Relaxed structures: FeCoSi

The amount of Ir in FeCoSi was varied, by putting it in place of one Co atom in cells of 24 and 12 atoms. In each cell the atoms and the lattice relaxed.

Ir substituting for Co in FeCoSi (Pnma), 12.5% Ir, spin-polarized, relaxed in PBEsol:
24
Lattice="-4.8345 3.7297 0.0284 4.8345 3.7297 -0.0284 0.0413 -3.7297 -7.0893" pbc="T T T"
Co 3.346 0.932 -6.658
Ir -1.478 0.932 -6.63
Si -3.888 0.932 -6.366
Si 1.076 0.932 -6.34
Fe -0.155 -0.957 -5.433
Fe -0.155 2.821 -5.433
Fe 2.234 -0.918 -5.139
Fe 2.234 2.783 -5.139
Si 3.386 0.932 -4.283
Si -1.469 0.932 -4.167
Co 0.861 0.932 -4.002
Co 0.872 4.662 -4.008
Co -0.826 -0.94 -3.095
Co -0.826 2.805 -3.095
Si -3.377 2.799 -2.762
Si 1.458 2.795 -2.79
Fe -2.23 4.662 -1.995
Fe -2.235 0.932 -1.947
Fe 0.214 0.932 -1.603
Fe 0.213 4.662 -1.606
Si 3.88 2.864 -0.854
Si -0.954 2.731 -0.826
Co 1.575 2.808 -0.464
Co -3.259 2.786 -0.436

Ir substituting for Co in FeCoSi (Pnma), 12.5% Ir, spin-polarized, relaxed in r2SCAN (doubtful):
24
Lattice="-4.8824 3.8145 0.0394 4.8824 3.8145 -0.0394 0.0569 -3.8145 -7.2501" pbc="T T T"
Co 3.387 0.954 -6.77
Ir -1.449 0.954 -6.744
Si -3.932 0.954 -6.519
Si 1.05 0.954 -6.544
Fe -0.132 -0.98 -5.473
Fe -0.132 2.887 -5.473
Fe 2.269 -0.919 -5.366
Fe 2.269 2.827 -5.366
Si 3.486 0.954 -4.349
Si -1.421 0.954 -4.248
Co -3.919 0.954 -4.073
Co 0.99 0.954 -4.116
Co -0.84 -0.957 -3.127
Co -0.84 2.864 -3.127
Si -3.358 2.848 -2.884
Si 1.525 2.874 -2.923
Fe -2.261 0.954 -1.864
Fe -2.264 4.768 -1.937
Fe 0.206 0.954 -1.796
Fe 0.2 4.768 -1.762
Si -1.011 2.796 -0.761
Si 3.871 2.926 -0.801
Co 1.494 2.854 -0.489
Co -3.388 2.868 -0.45

Ir substituting for Co in FeCoSi (Pnma), 12.5% Ir, spin-polarized, relaxed in HSE06 (doubtful):
24
Lattice="-4.9735 3.965 0.1154 4.9735 3.965 -0.1154 0.1696 -3.965 -7.1472" pbc="T T T"
Co 3.586 0.991 -6.679
Ir -1.21 0.991 -6.552
Si 1.248 0.991 -6.623
Si -3.793 0.991 -6.41
Fe 2.532 -0.929 -5.389
Fe 2.532 2.911 -5.389
Fe 0.052 -1.03 -5.328
Fe 0.052 3.013 -5.328
Co 0.912 0.991 -4.167
Si 3.645 0.991 -4.241
Si -1.463 0.991 -4.05
Co -3.906 0.991 -3.994
Co 4.101 2.954 -3.145
Si 1.533 2.948 -2.994
Co -0.872 2.993 -3.03
Si -3.44 3 -2.879
Fe 2.566 0.991 -1.908
Fe -2.397 0.991 -1.767
Fe 0.13 0.991 -1.797
Fe 0.114 4.956 -1.795
Si 3.961 3.042 -0.794
Si -1.013 2.905 -0.678
Co 1.556 2.911 -0.531
Co -3.417 3.036 -0.415

Ir substituting for Co in FeCoSi (Pnma), 25% Ir, spin-polarized, relaxed in PBEsol:
12
Lattice="0 -3.7373 0 -4.8775 0 0.0454 0.0658 0 -7.1652" pbc="T T T"
Ir -1.461 -2.803 -6.698
Si -3.844 -2.803 -6.395
Fe -0.113 -0.934 -5.445
Fe -2.621 -0.934 -5.138
Si -1.469 -2.803 -4.216
Co -3.994 -2.803 -3.995
Co -0.824 -0.934 -3.142
Si -3.42 -0.934 -2.762
Fe -2.256 -2.803 -2.011
Fe -4.653 -2.803 -1.577
Si -0.94 -0.934 -0.902
Co -3.274 -0.934 -0.437

Ir substituting for Co in FeCoSi (Pnma), 25% Ir, spin-polarized, relaxed in r2SCAN (doubtful):
12
Lattice="0 -3.8299 0 -4.9273 0 0.0999 0.1455 0 -7.2793" pbc="T T T"
Ir -1.425 -2.872 -6.755
Si -3.856 -2.872 -6.455
Fe -0.074 -0.957 -5.477
Fe -2.616 -0.957 -5.266
Si -1.359 -2.872 -4.209
Co -3.888 -2.872 -4.038
Co -0.691 -0.957 -3.14
Si -3.281 -0.957 -2.813
Fe -2.219 -2.872 -1.983
Fe -4.656 -2.872 -1.679
Si -1.134 -0.957 -0.871
Co -3.492 -0.957 -0.39

Ir substituting for Co in FeCoSi (Pnma), 25% Ir, spin-polarized, relaxed in HSE06 (doubtful):
12
Lattice="0 -3.9503 0 -5.018 0 0.1134 0.1668 0 -7.239" pbc="T T T"
Ir -1.325 -2.963 -6.719
Si -3.815 -2.963 -6.457
Fe 0.038 -0.988 -5.388
Fe -2.529 -0.988 -5.262
Si -1.324 -2.963 -4.202
Co -3.964 -2.963 -4.017
Co -0.85 -0.988 -3.098
Si -3.522 -0.988 -2.844
Fe -2.409 -2.963 -1.934
Fe -4.86 -2.963 -1.682
Si -1.066 -0.988 -0.782
Co -3.481 -0.988 -0.369
